Computed properties of SrAg4SbBi (R3m)

The starting structure is that of SrAg4Sb2 (R-3m), with half of the Sb replaced by Bi in one ordered arrangement.

Structure relaxed by PBEsol in the program VASP. Relaxed separately: the machine-learned potential SevenNet-0.

Computing times, on virtual CPUs of a shared server
Method | k-points | One run
PBEsol (VASP) | 9×9×9 | 3.5 min on 2 CPUs
SCAN (VASP) | 9×9×9 | 3.7 min on 12 CPUs
SevenNet-0 | n/a | under 1 s on 1 CPU
One run is the wall time to compute the 7-atom cell from scratch, at fixed geometry with those k-points, plus any analysis of its bands, orbitals and charges, which differs between methods.

The density of states is a broadened average over interpolated bands, and can be 20% or more from the value at the Fermi level itself.

{"space_group": "R3m (No. 160, hexagonal axes)", "abc_angstrom": [4.723, 4.723, 25.061], "angles": [90, 90, 120], "sites": [["Sr", "3a", 0, 0, 0.997], ["Ag", "3a", 0, 0, 0.8572], ["Ag", "3a", 0, 0, 0.1424], ["Ag", "3a", 0, 0, 0.5636], ["Ag", "3a", 0, 0, 0.4435], ["Sb", "3a", 0, 0, 0.2544], ["Bi", "3a", 0, 0, 0.7419]]}

Formation energy (eV/atom): PBEsol gives −0.263, SevenNet-0 gives −0.287
Volume per atom (Å³): PBEsol gives 23.05, SevenNet-0 gives 24.77
Bulk modulus (GPa): SevenNet-0 gives 46
Density of states at E_F (states/eV per atom): PBEsol gives 0.19

It has no band gap in PBEsol.

At 0 K, SevenNet-0 finds a vibration that is very soft or unstable.